Mg4AlGa3As4O4 (P1)

Mg4AlGa3As4O4 was derived from MgGaNO (Pca21) by replacing N by As, then replacing 25% of the Ga by Al in an ordered pattern.

The geometry is from r2SCAN (our DFT code, 500 eV cutoff). Values from the hybrid HSE06 (our DFT code) and PBEsol (our DFT code) follow a separate relaxation.

Computing times, on virtual CPUs of a shared Intel Xeon server
Method | k-points | One run
r2SCAN (our DFT code) | 4×3×4 | 3.7 min on 1 CPU
PBEsol (our DFT code) | 4×3×4 | 89 s on 1 CPU
r2SCAN+D3(BJ) (our DFT code) | 4×3×4 | 1.8 min on 1 CPU
DD-r2SCANH (our DFT code) | 2×2×2 | 2.3 min on 1 CPU
HSE06 (our DFT code) | 3×2×3 | 1.8 min on 2 CPUs
One run is the wall time to compute the 16-atom cell from scratch, at fixed geometry with those k-points, plus any analysis of its bands, orbitals and charges, which differs between methods. One run of DD-r2SCANH (our DFT code) leaves out the run for its permittivity. Semilocal runs correct the energies, forces and stresses of HSE06 (our DFT code) for a coarse k-mesh, and a single run's time leaves them out.

The HSE06 k-mesh is coarse, which can put its gap about 0.05 eV off.

The crystal is triclinic (P1). Its primitive cell in extended XYZ format, in Å:
16
Lattice="6.2477 0.0015 -0.0009 0.0017 7.1668 0.01 -0.0008 0.0083 6.0025" pbc="T T T"
As 0.48 4.68 3.906
As 5.777 2.484 0.869
As 2.627 4.68 0.871
As 3.603 2.5 3.876
O 0.533 0.748 3.68
O 5.744 6.348 0.678
O 2.601 0.744 0.676
O 3.657 6.435 3.683
Mg 0.798 0.561 5.714
Mg 5.469 6.629 2.74
Mg 2.341 0.556 2.716
Mg 3.903 6.628 5.724
Al 0.264 4.735 0.321
Ga 5.944 2.492 3.273
Ga 2.815 4.696 3.272
Ga 3.435 2.489 0.276

At 0 K, r2SCAN finds no imaginary vibration at the zone centre.

Property | r2SCAN | HSE06 | PBEsol
Band gap (eV) | 1.52 | 1.80 | 0.89
Formation energy (eV/atom) | −1.464 | −1.389 | −1.315
Volume per atom (Å³) | 16.80 | 16.81 | 16.72
Mean static permittivity | 11.9 | n/a | n/a
Harmonic-mean electron mass (m_e) | 0.208 | 0.208 | n/a
Harmonic-mean hole mass (m_e) | 1.79 | 1.68 | n/a

In r2SCAN the gap is indirect; the valence edge is mainly As p. OptPBE-vdW in the program VASP disagrees on the harmonic-mean hole mass, giving 2.71 m_e.